Relaxed structures: Y4IrS3

In Y4IrS3, every S atom was replaced by O or Se. Each began in the structure of Y4IrS3, and the atoms and the lattice relaxed within its symmetry.

Y4IrS3 (Cmmm), relaxed in PBEsol (Quantum ESPRESSO):
{"group": "Cmmm", "cell": {"a": 7.909, "b": 11.128, "c": 3.873}, "sites": [["Ir", "2c", 0, 0.5, 0.5], ["S", "2d", 0, 0, 0.5], ["S", "4e", 0.25, 0.25, 0], ["Y", "4g", 0.2427, 0.5, 0], ["Y", "4j", 0, 0.253, 0.5]]}

Y4IrO3 (Cmmm), unstable to distortion according to a learned potential, relaxed in PBEsol (Quantum ESPRESSO):
{"group": "Cmmm", "cell": {"a": 7.235, "b": 10.165, "c": 3.497}, "sites": [["Ir", "2c", 0, 0.5, 0.5], ["O", "2d", 0, 0, 0.5], ["O", "4e", 0.25, 0.25, 0], ["Y", "4g", 0.2256, 0, 0], ["Y", "4j", 0, 0.242, 0.5]]}

Y4IrSe3 (Cmmm), relaxed in PBEsol (Quantum ESPRESSO):
{"group": "Cmmm", "cell": {"a": 8.204, "b": 11.495, "c": 3.985}, "sites": [["Ir", "2c", 0, 0.5, 0.5], ["Se", "2d", 0, 0, 0.5], ["Se", "4e", 0.25, 0.25, 0], ["Y", "4g", 0.2293, 0.5, 0], ["Y", "4j", 0, 0.2597, 0.5]]}

Y4IrSe3 (Cmmm), held on the lattice of Y4IrS3, relaxed in r2SCAN (VASP):
{"group": "Cmmm", "cell": {"a": 8.036, "b": 11.306, "c": 3.923}, "sites": [["Ir", "2c", 0, 0.5, 0.5], ["Se", "2d", 0, 0, 0.5], ["Se", "4e", 0.25, 0.25, 0], ["Y", "4g", 0.2321, 0.5, 0], ["Y", "4j", 0, 0.2579, 0.5]]}

Y4IrSe3 (Cmmm), held on the lattice of Y4IrS3, relaxed in PBEsol (Quantum ESPRESSO):
{"group": "Cmmm", "cell": {"a": 7.91, "b": 11.128, "c": 3.872}, "sites": [["Ir", "2c", 0, 0.5, 0.5], ["Se", "2d", 0, 0, 0.5], ["Se", "4e", 0.25, 0.25, 0], ["Y", "4g", 0.2361, 0.5, 0], ["Y", "4j", 0, 0.2557, 0.5]]}
